Relaxed structures: BaSc2HfO6

In BaSc2HfO6, every Hf atom was replaced by Zr, Nb or Sn. Each began in the structure of BaSc2HfO6, and the atoms and the lattice relaxed within its symmetry.

BaSc2ZrO6 (R32), unstable to distortion according to a learned potential, relaxed in PBE (VASP):
{"group": "R32", "cell": {"a": 5.744, "c": 14.314}, "sites": [["Ba", "3a", 0, 0, 0], ["O", "9d", 0, 0.447, 0], ["O", "9e", 0, 0.6503, 0.5], ["Sc", "6c", 0, 0, 0.2544], ["Zr", "3b", 0, 0, 0.5]]}

BaSc2NbO6 (R32), unstable to distortion according to a learned potential, relaxed in PBE (VASP):
{"group": "R32", "cell": {"a": 5.766, "c": 14.38}, "sites": [["Ba", "3a", 0, 0, 0], ["Nb", "3b", 0, 0, 0.5], ["O", "9d", 0, 0.442, 0], ["O", "9e", 0, 0.664, 0.5], ["Sc", "6c", 0, 0, 0.2593]]}
